Relaxed structures: MgHfN2

In MgHfN2, one N atom in 14 was replaced by Si or P. All runs used one cell of 28 atoms, in which the atoms and the lattice relaxed.

MgHfN2 (R-3m), relaxed in GAM (VASP):
{"group": "R-3m", "cell": {"a": 3.195, "c": 15.445}, "sites": [["Hf", "3b", 0, 0, 0.5], ["Mg", "3a", 0, 0, 0], ["N", "6c", 0, 0, 0.2455]]}

Si substituting for N in MgHfN2 (R-3m), 1 in 14, spin-polarized, relaxed in r2SCAN (VASP):
{"group": "R3", "cell": {"a": 8.569, "c": 15.477}, "sites": [["Hf", "3a", 0, 0, 0.5056], ["Hf", "9b", 0.049, 0.8125, 0.167], ["Hf", "9b", 0.1337, 0.42, 0.503], ["Mg", "3a", 0, 0, 0.0002], ["Mg", "9b", 0.0488, 0.612, 0.3345], ["Mg", "9b", 0.1397, 0.4372, 0.0031], ["N", "3a", 0, 0, 0.2468], ["N", "9b", 0.0383, 0.8098, 0.4238], ["N", "9b", 0.0499, 0.8154, 0.9102], ["N", "9b", 0.1391, 0.4201, 0.243], ["N", "9b", 0.1474, 0.4375, 0.7554], ["Si", "3a", 0, 0, 0.7274]]}

Si substituting for N in MgHfN2 (R-3m), 1 in 14, spin-polarized, relaxed in PBEsol (VASP):
{"group": "R3", "cell": {"a": 8.539, "c": 15.426}, "sites": [["Hf", "3a", 0, 0, 0.5067], ["Hf", "9b", 0.0487, 0.8121, 0.1672], ["Hf", "9b", 0.1338, 0.4208, 0.5024], ["Mg", "3a", 0, 0, 0.9998], ["Mg", "9b", 0.0476, 0.6107, 0.3339], ["Mg", "9b", 0.1397, 0.4367, 0.0031], ["N", "3a", 0, 0, 0.247], ["N", "9b", 0.0383, 0.8093, 0.4243], ["N", "9b", 0.0514, 0.816, 0.9102], ["N", "9b", 0.138, 0.4212, 0.2437], ["N", "9b", 0.1476, 0.4373, 0.7556], ["Si", "3a", 0, 0, 0.7254]]}

Si substituting for N in MgHfN2 (R-3m), 1 in 14, spin-polarized, relaxed in GAM (VASP):
{"group": "R3", "cell": {"a": 8.613, "c": 15.603}, "sites": [["Hf", "3a", 0, 0, 0.4932], ["Hf", "9b", 0.0448, 0.2425, 0.1638], ["Hf", "9b", 0.1464, 0.7168, 0.5002], ["Mg", "3a", 0, 0, 0.0001], ["Mg", "9b", 0.0339, 0.2289, 0.6633], ["Mg", "9b", 0.1042, 0.7218, 0.9985], ["N", "3a", 0, 0, 0.7533], ["N", "9b", 0.0434, 0.2292, 0.9115], ["N", "9b", 0.0495, 0.2465, 0.4238], ["N", "9b", 0.1425, 0.7042, 0.2428], ["N", "9b", 0.1485, 0.7172, 0.7559], ["Si", "3a", 0, 0, 0.2741]]}

P substituting for N in MgHfN2 (R-3m), 1 in 14, relaxed in r2SCAN (VASP):
{"group": "R3", "cell": {"a": 8.522, "c": 15.561}, "sites": [["Hf", "3a", 0, 0, 0.4966], ["Hf", "9b", 0.0472, 0.2467, 0.1619], ["Hf", "9b", 0.1445, 0.7143, 0.5007], ["Mg", "3a", 0, 0, 0.9992], ["Mg", "9b", 0.0398, 0.2317, 0.6644], ["Mg", "9b", 0.1137, 0.716, 0.0015], ["N", "3a", 0, 0, 0.7541], ["N", "9b", 0.0452, 0.2326, 0.9113], ["N", "9b", 0.0533, 0.2459, 0.4243], ["N", "9b", 0.144, 0.7096, 0.2431], ["N", "9b", 0.146, 0.7162, 0.7549], ["P", "3a", 0, 0, 0.264]]}

P substituting for N in MgHfN2 (R-3m), 1 in 14, relaxed in PBEsol (VASP):
{"group": "R3", "cell": {"a": 8.499, "c": 15.513}, "sites": [["Hf", "3a", 0, 0, 0.504], ["Hf", "9b", 0.0474, 0.811, 0.1661], ["Hf", "9b", 0.1339, 0.4199, 0.5046], ["Mg", "3a", 0, 0, 0.0006], ["Mg", "9b", 0.0501, 0.7803, 0.665], ["Mg", "9b", 0.141, 0.4347, 0.0024], ["N", "3a", 0, 0, 0.2459], ["N", "9b", 0.043, 0.8105, 0.4239], ["N", "9b", 0.0501, 0.8134, 0.9114], ["N", "9b", 0.1409, 0.4211, 0.2426], ["N", "9b", 0.1459, 0.4339, 0.7554], ["P", "3a", 0, 0, 0.7352]]}

P substituting for N in MgHfN2 (R-3m), 1 in 14, relaxed in GAM (VASP):
{"group": "R3", "cell": {"a": 8.573, "c": 15.693}, "sites": [["Hf", "3a", 0, 0, 0.4973], ["Hf", "9b", 0.0462, 0.2446, 0.1613], ["Hf", "9b", 0.1454, 0.7157, 0.5011], ["Mg", "3a", 0, 0, 0.9989], ["Mg", "9b", 0.0387, 0.2313, 0.6643], ["Mg", "9b", 0.1145, 0.716, 0.001], ["N", "3a", 0, 0, 0.7543], ["N", "9b", 0.0454, 0.2327, 0.9115], ["N", "9b", 0.0523, 0.2456, 0.4246], ["N", "9b", 0.1436, 0.7092, 0.2434], ["N", "9b", 0.1461, 0.7159, 0.7548], ["P", "3a", 0, 0, 0.2632]]}
